Relaxed structures: AuCdSn2

Biaxial strain was applied to AuCdSn2 in the (10-10) plane. Positive strain is tensile. Indices refer to the conventional cell of the ordered crystal (P-3m1). The atoms and the rest of the lattice relaxed, so that the only stress is the imposed one.

AuCdSn2 (P-3m1), relaxed in PBEsol (VASP):
{"group": "P-3m1", "cell": {"a": 4.489, "c": 5.607}, "sites": [["Au", "1a", 0, 0, 0], ["Cd", "1b", 0, 0, 0.5], ["Sn", "2d", "1/3", "2/3", 0.2067]]}

AuCdSn2 (P-3m1), -3% biaxial strain in the (10-10) plane, relaxed in PBEsol (VASP):
{"group": "C2/m", "cell": {"a": 8.089, "b": 4.356, "c": 5.44, "beta": 91.11}, "sites": [["Au", "2a", 0, 0, 0], ["Cd", "2c", 0, 0, 0.5], ["Sn", "4i", 0.1782, 0.5, 0.2099]]}

AuCdSn2 (P-3m1), -1.5% biaxial strain in the (10-10) plane, relaxed in PBEsol (VASP):
{"group": "C2/m", "cell": {"a": 7.926, "b": 4.424, "c": 5.524, "beta": 90.37}, "sites": [["Au", "2a", 0, 0, 0], ["Cd", "2c", 0, 0, 0.5], ["Sn", "4i", 0.172, 0.5, 0.2079]]}

AuCdSn2 (P-3m1), +1.5% biaxial strain in the (10-10) plane, relaxed in PBEsol (VASP):
{"group": "C2/m", "cell": {"a": 7.639, "b": 4.558, "c": 5.693, "beta": 90.25}, "sites": [["Au", "2a", 0, 0, 0], ["Cd", "2c", 0, 0, 0.5], ["Sn", "4i", 0.1619, 0.5, 0.7953]]}

AuCdSn2 (P-3m1), +3% biaxial strain in the (10-10) plane, relaxed in PBEsol (VASP):
{"group": "C2/m", "cell": {"a": 7.526, "b": 4.626, "c": 5.777, "beta": 90.39}, "sites": [["Au", "2a", 0, 0, 0], ["Cd", "2c", 0, 0, 0.5], ["Sn", "4i", 0.1582, 0.5, 0.797]]}

AuCdSn2 (P-3m1), +3% biaxial strain in the (10-10) plane, other dimensions held, relaxed in PBEsol (VASP):
{"group": "C2/m", "cell": {"a": 7.778, "b": 4.626, "c": 5.777, "beta": 90.0}, "sites": [["Au", "2a", 0, 0, 0], ["Cd", "2c", 0, 0, 0.5], ["Sn", "4i", 0.1631, 0.5, 0.1985]]}
